Relaxed structures: TiRu5Si4

In TiRu5Si4, every Ru atom was replaced by Mo, Pd or W. Each began in the structure of TiRu5Si4, and the atoms and the lattice relaxed within its symmetry.

TiRu5Si4 (P4/mmm), relaxed in BEEF-vdW (VASP):
{"group": "P4/mmm", "cell": {"a": 2.968, "c": 14.849}, "sites": [["Ru", "1d", 0.5, 0.5, 0.5], ["Ru", "2h", 0.5, 0.5, 0.108], ["Ru", "2h", 0.5, 0.5, 0.3032], ["Si", "2g", 0, 0, 0.2031], ["Si", "2g", 0, 0, 0.4016], ["Ti", "1a", 0, 0, 0]]}

TiRu5Si4 (P4/mmm), relaxed in r2SCAN+D3(BJ)-ATM (our DFT code):
{"group": "P4/mmm", "cell": {"a": 2.935, "c": 14.7}, "sites": [["Ru", "1d", 0.5, 0.5, 0.5], ["Ru", "2h", 0.5, 0.5, 0.1086], ["Ru", "2h", 0.5, 0.5, 0.3037], ["Si", "2g", 0, 0, 0.2034], ["Si", "2g", 0, 0, 0.4016], ["Ti", "1a", 0, 0, 0]]}

TiRu5Si4 (P4/mmm), relaxed in HSE06 (our DFT code):
{"group": "P4/mmm", "cell": {"a": 2.939, "c": 14.602}, "sites": [["Ru", "1d", 0.5, 0.5, 0.5], ["Ru", "2h", 0.5, 0.5, 0.106], ["Ru", "2h", 0.5, 0.5, 0.3022], ["Si", "2g", 0, 0, 0.2035], ["Si", "2g", 0, 0, 0.4016], ["Ti", "1a", 0, 0, 0]]}

TiRu5Si4 (P4/mmm), relaxed in HSEsol (our DFT code):
{"group": "P4/mmm", "cell": {"a": 2.922, "c": 14.52}, "sites": [["Ru", "1d", 0.5, 0.5, 0.5], ["Ru", "2h", 0.5, 0.5, 0.1058], ["Ru", "2h", 0.5, 0.5, 0.3022], ["Si", "2g", 0, 0, 0.2033], ["Si", "2g", 0, 0, 0.4015], ["Ti", "1a", 0, 0, 0]]}

TiMo5Si4 (P4/mmm), unstable to distortion according to a learned potential, relaxed in PBEsol (our DFT code):
{"group": "P4/mmm", "cell": {"a": 3.188, "c": 13.912}, "sites": [["Mo", "1d", 0.5, 0.5, 0.5], ["Mo", "2h", 0.5, 0.5, 0.108], ["Mo", "2h", 0.5, 0.5, 0.2975], ["Si", "2g", 0, 0, 0.1991], ["Si", "2g", 0, 0, 0.4008], ["Ti", "1a", 0, 0, 0]]}

TiMo5Si4 (P4/mmm), unstable to distortion according to a learned potential, relaxed in BEEF-vdW (VASP):
{"group": "P4/mmm", "cell": {"a": 3.22, "c": 14.044}, "sites": [["Mo", "1d", 0.5, 0.5, 0.5], ["Mo", "2h", 0.5, 0.5, 0.109], ["Mo", "2h", 0.5, 0.5, 0.2979], ["Si", "2g", 0, 0, 0.1993], ["Si", "2g", 0, 0, 0.4009], ["Ti", "1a", 0, 0, 0]]}

TiMo5Si4 (P4/mmm), unstable to distortion according to a learned potential, relaxed in r2SCAN+D3(BJ)-ATM (our DFT code):
{"group": "P4/mmm", "cell": {"a": 3.205, "c": 13.847}, "sites": [["Mo", "1d", 0.5, 0.5, 0.5], ["Mo", "2h", 0.5, 0.5, 0.1102], ["Mo", "2h", 0.5, 0.5, 0.2988], ["Si", "2g", 0, 0, 0.2002], ["Si", "2g", 0, 0, 0.4011], ["Ti", "1a", 0, 0, 0]]}

TiMo5Si4 (P4/mmm), unstable to distortion according to a learned potential, relaxed in HSE06 (our DFT code):
{"group": "P4/mmm", "cell": {"a": 3.214, "c": 13.777}, "sites": [["Mo", "1d", 0.5, 0.5, 0.5], ["Mo", "2h", 0.5, 0.5, 0.1123], ["Mo", "2h", 0.5, 0.5, 0.2975], ["Si", "2g", 0, 0, 0.1999], ["Si", "2g", 0, 0, 0.4013], ["Ti", "1a", 0, 0, 0]]}

TiMo5Si4 (P4/mmm), unstable to distortion according to a learned potential, relaxed in HSEsol (our DFT code):
{"group": "P4/mmm", "cell": {"a": 3.196, "c": 13.69}, "sites": [["Mo", "1d", 0.5, 0.5, 0.5], ["Mo", "2h", 0.5, 0.5, 0.1115], ["Mo", "2h", 0.5, 0.5, 0.2975], ["Si", "2g", 0, 0, 0.1999], ["Si", "2g", 0, 0, 0.4012], ["Ti", "1a", 0, 0, 0]]}

TiPd5Si4 (P4/mmm), spin-polarized, relaxed in PBEsol (our DFT code):
{"group": "P4/mmm", "cell": {"a": 3.009, "c": 15.558}, "sites": [["Pd", "1d", 0.5, 0.5, 0.5], ["Pd", "2h", 0.5, 0.5, 0.119], ["Pd", "2h", 0.5, 0.5, 0.3066], ["Si", "2g", 0, 0, 0.2033], ["Si", "2g", 0, 0, 0.4018], ["Ti", "1a", 0, 0, 0]]}

TiPd5Si4 (P4/mmm), spin-polarized, relaxed in BEEF-vdW (VASP):
{"group": "P4/mmm", "cell": {"a": 3.06, "c": 15.804}, "sites": [["Pd", "1d", 0.5, 0.5, 0.5], ["Pd", "2h", 0.5, 0.5, 0.1188], ["Pd", "2h", 0.5, 0.5, 0.3071], ["Si", "2g", 0, 0, 0.2031], ["Si", "2g", 0, 0, 0.4019], ["Ti", "1a", 0, 0, 0]]}

TiPd5Si4 (P4/mmm), spin-polarized, relaxed in r2SCAN+D3(BJ)-ATM (our DFT code):
{"group": "P4/mmm", "cell": {"a": 3.005, "c": 15.685}, "sites": [["Pd", "1d", 0.5, 0.5, 0.5], ["Pd", "2h", 0.5, 0.5, 0.1217], ["Pd", "2h", 0.5, 0.5, 0.3077], ["Si", "2g", 0, 0, 0.2039], ["Si", "2g", 0, 0, 0.4022], ["Ti", "1a", 0, 0, 0]]}

TiPd5Si4 (P4/mmm), spin-polarized, relaxed in HSE06 (our DFT code):
{"group": "P4/mmm", "cell": {"a": 3.017, "c": 15.687}, "sites": [["Pd", "1d", 0.5, 0.5, 0.5], ["Pd", "2h", 0.5, 0.5, 0.1231], ["Pd", "2h", 0.5, 0.5, 0.309], ["Si", "2g", 0, 0, 0.2029], ["Si", "2g", 0, 0, 0.4016], ["Ti", "1a", 0, 0, 0]]}

TiPd5Si4 (P4/mmm), spin-polarized, relaxed in HSEsol (our DFT code):
{"group": "P4/mmm", "cell": {"a": 2.993, "c": 15.551}, "sites": [["Pd", "1d", 0.5, 0.5, 0.5], ["Pd", "2h", 0.5, 0.5, 0.1225], ["Pd", "2h", 0.5, 0.5, 0.3083], ["Si", "2g", 0, 0, 0.203], ["Si", "2g", 0, 0, 0.4015], ["Ti", "1a", 0, 0, 0]]}

TiW5Si4 (P4/mmm), unstable to distortion according to a learned potential, relaxed in PBEsol (our DFT code):
{"group": "P4/mmm", "cell": {"a": 3.193, "c": 14.032}, "sites": [["Si", "2g", 0, 0, 0.1983], ["Si", "2g", 0, 0, 0.4006], ["Ti", "1a", 0, 0, 0], ["W", "1d", 0.5, 0.5, 0.5], ["W", "2h", 0.5, 0.5, 0.107], ["W", "2h", 0.5, 0.5, 0.298]]}

TiW5Si4 (P4/mmm), unstable to distortion according to a learned potential, relaxed in BEEF-vdW (VASP):
{"group": "P4/mmm", "cell": {"a": 3.221, "c": 14.166}, "sites": [["Si", "2g", 0, 0, 0.1983], ["Si", "2g", 0, 0, 0.4008], ["Ti", "1a", 0, 0, 0], ["W", "1d", 0.5, 0.5, 0.5], ["W", "2h", 0.5, 0.5, 0.1077], ["W", "2h", 0.5, 0.5, 0.2982]]}

TiW5Si4 (P4/mmm), unstable to distortion according to a learned potential, relaxed in r2SCAN+D3(BJ)-ATM (our DFT code):
{"group": "P4/mmm", "cell": {"a": 3.206, "c": 13.946}, "sites": [["Si", "2g", 0, 0, 0.1993], ["Si", "2g", 0, 0, 0.4007], ["Ti", "1a", 0, 0, 0], ["W", "1d", 0.5, 0.5, 0.5], ["W", "2h", 0.5, 0.5, 0.1088], ["W", "2h", 0.5, 0.5, 0.2989]]}

TiW5Si4 (P4/mmm), unstable to distortion according to a learned potential, relaxed in HSE06 (our DFT code):
{"group": "P4/mmm", "cell": {"a": 3.219, "c": 13.906}, "sites": [["Si", "2g", 0, 0, 0.1997], ["Si", "2g", 0, 0, 0.401], ["Ti", "1a", 0, 0, 0], ["W", "1d", 0.5, 0.5, 0.5], ["W", "2h", 0.5, 0.5, 0.1102], ["W", "2h", 0.5, 0.5, 0.2989]]}

TiW5Si4 (P4/mmm), unstable to distortion according to a learned potential, relaxed in HSEsol (our DFT code):
{"group": "P4/mmm", "cell": {"a": 3.2, "c": 13.829}, "sites": [["Si", "2g", 0, 0, 0.1997], ["Si", "2g", 0, 0, 0.4009], ["Ti", "1a", 0, 0, 0], ["W", "1d", 0.5, 0.5, 0.5], ["W", "2h", 0.5, 0.5, 0.1097], ["W", "2h", 0.5, 0.5, 0.2988]]}

TiPd5Si4 (P4/mmm), held on the lattice of TiRu5Si4, spin-polarized, relaxed in r2SCAN (our DFT code):
{"group": "P4/mmm", "cell": {"a": 2.942, "c": 14.729}, "sites": [["Pd", "1d", 0.5, 0.5, 0.5], ["Pd", "2h", 0.5, 0.5, 0.1186], ["Pd", "2h", 0.5, 0.5, 0.3071], ["Si", "2g", 0, 0, 0.2042], ["Si", "2g", 0, 0, 0.4023], ["Ti", "1a", 0, 0, 0]]}

TiPd5Si4 (P4/mmm), held on the lattice of TiRu5Si4, spin-polarized, relaxed in PBEsol (our DFT code):
{"group": "P4/mmm", "cell": {"a": 2.937, "c": 14.69}, "sites": [["Pd", "1d", 0.5, 0.5, 0.5], ["Pd", "2h", 0.5, 0.5, 0.1169], ["Pd", "2h", 0.5, 0.5, 0.3064], ["Si", "2g", 0, 0, 0.2037], ["Si", "2g", 0, 0, 0.402], ["Ti", "1a", 0, 0, 0]]}

TiPd5Si4 (P4/mmm), held on the lattice of TiRu5Si4, spin-polarized, relaxed in BEEF-vdW (VASP):
{"group": "P4/mmm", "cell": {"a": 2.968, "c": 14.849}, "sites": [["Pd", "1d", 0.5, 0.5, 0.5], ["Pd", "2h", 0.5, 0.5, 0.1161], ["Pd", "2h", 0.5, 0.5, 0.3065], ["Si", "2g", 0, 0, 0.2039], ["Si", "2g", 0, 0, 0.4021], ["Ti", "1a", 0, 0, 0]]}

TiPd5Si4 (P4/mmm), held on the lattice of TiRu5Si4, spin-polarized, relaxed in r2SCAN+D3(BJ)-ATM (our DFT code):
{"group": "P4/mmm", "cell": {"a": 2.935, "c": 14.698}, "sites": [["Pd", "1d", 0.5, 0.5, 0.5], ["Pd", "2h", 0.5, 0.5, 0.1185], ["Pd", "2h", 0.5, 0.5, 0.3072], ["Si", "2g", 0, 0, 0.2044], ["Si", "2g", 0, 0, 0.4023], ["Ti", "1a", 0, 0, 0]]}

TiPd5Si4 (P4/mmm), held on the lattice of TiRu5Si4, spin-polarized, relaxed in HSE06 (our DFT code):
{"group": "P4/mmm", "cell": {"a": 2.939, "c": 14.601}, "sites": [["Pd", "1d", 0.5, 0.5, 0.5], ["Pd", "2h", 0.5, 0.5, 0.1192], ["Pd", "2h", 0.5, 0.5, 0.3079], ["Si", "2g", 0, 0, 0.2044], ["Si", "2g", 0, 0, 0.4025], ["Ti", "1a", 0, 0, 0]]}

TiPd5Si4 (P4/mmm), held on the lattice of TiRu5Si4, spin-polarized, relaxed in HSEsol (our DFT code):
{"group": "P4/mmm", "cell": {"a": 2.922, "c": 14.519}, "sites": [["Pd", "1d", 0.5, 0.5, 0.5], ["Pd", "2h", 0.5, 0.5, 0.1188], ["Pd", "2h", 0.5, 0.5, 0.3077], ["Si", "2g", 0, 0, 0.2043], ["Si", "2g", 0, 0, 0.4024], ["Ti", "1a", 0, 0, 0]]}
